Relaxed structures: Cd4Se3Te

In Cd4Se3Te, every Cd atom was replaced by Mg, Zn or Hg. Each began in the structure of Cd4Se3Te, and the atoms and the lattice relaxed within its symmetry.

Hg4Se3Te (P3m1), held on the lattice of Cd4Se3Te, relaxed in PBEsol (GPAW):
{"group": "P3m1", "cell": {"a": 4.366, "c": 14.259}, "sites": [["Hg", "1b", "1/3", "2/3", 0.5031], ["Hg", "1b", "1/3", "2/3", 0.99], ["Hg", "1c", "2/3", "1/3", 0.2618], ["Hg", "1c", "2/3", "1/3", 0.7458], ["Se", "1b", "1/3", "2/3", 0.6885], ["Se", "1c", "2/3", "1/3", 0.4457], ["Se", "1c", "2/3", "1/3", 0.9315], ["Te", "1b", "1/3", "2/3", 0.1854]]}
